Crystal record: Ti2FeRh (Fm-3m)

This crystal was modelled from Ti2FeIr (Fm-3m) by replacing Ir by Rh.

PBEsol: plane-wave DFT (VASP), gave the structure
MACE-MPA-0: machine-learned potential, relaxed for itself

Computing times, on virtual CPUs of a shared Intel Xeon server
Method | k-points | One run
PBEsol (VASP) | 10×10×10 | not given
r2SCAN (GPAW) | 10×10×10 | 5.4 min on 2 CPUs
MACE-MPA-0 | n/a | under 1 s on 1 CPU
PBEsol+DMFT (w2dynamics) | 10×10×10 | not given
One run is the wall time to compute the 4-atom cell from scratch, at fixed geometry with those k-points, plus any analysis of its bands, orbitals and charges, which differs between methods. DMFT's k-points and times are for primitive cells, which can have fewer atoms, and one run covers its bands and all the iterations of its loop.

The orbital moments come from the runs for the magnetic anisotropy, which add spin-orbit coupling to each method's collinear density on a finer k-mesh than the one listed (in the first method, 13×13×13), with the spins along a cube axis. The element is Fe. Such a moment is a mean over its atoms, is positive along an atom's spin, and counts only what lies near the atom, in a way that differs between programs. In tests, PBEsol's were about right for Ni, but 25 to 40% below the measured ones for Fe and Co. Bulk Ti2FeRh (Ti2FeRh) was computed with parallel spins. At its relaxed geometry under PBEsol, the lower of two antiparallel starts ends within 15 meV per magnetic atom, so the true order is left open.

data_Ti2FeRh
_symmetry_space_group_name_H-M 'Fm-3m'
_symmetry_Int_Tables_number 225
_cell_length_a 6.001
_cell_length_b 6.001
_cell_length_c 6.001
_cell_angle_alpha 90
_cell_angle_beta 90
_cell_angle_gamma 90
loop_
_atom_site_label
_atom_site_fract_x
_atom_site_fract_y
_atom_site_fract_z
Ti1 0.25 0.25 0.25
Fe1 0 0 0
Rh1 0 0 0.5

At 0 K, MACE-MPA-0 finds no imaginary vibration in a supercell of 32 atoms.

Property | PBEsol | MACE-MPA-0
Formation energy (eV/atom) | −0.577 | −0.564
Spin moment per atom (μB) | 0.14 | n/a
Volume per atom (Å³) | 13.51 | 14.12
Orbital moment of the most magnetic element (μB) | 0.009 | n/a

It has no band gap in PBEsol, and the states at the Fermi level are mainly Ti d, Fe d and Rh d. RPA@PBEsol in the program VASP has no result, as its orbitals don't keep the cell's spin state. Dynamical mean-field theory (PBEsol+DMFT in w2dynamics; U = 6.6 eV and J = 0.82 eV on Fe d; U = 4.5 eV and J = 0.67 eV on Rh d; U = 3.7 eV and J = 0.57 eV on Ti d) describes the paramagnet at 600 K. Such results depend on U and J. The paramagnet is a Fermi liquid. It has a mass enhancement of 1.4 and no large unscreened d moment.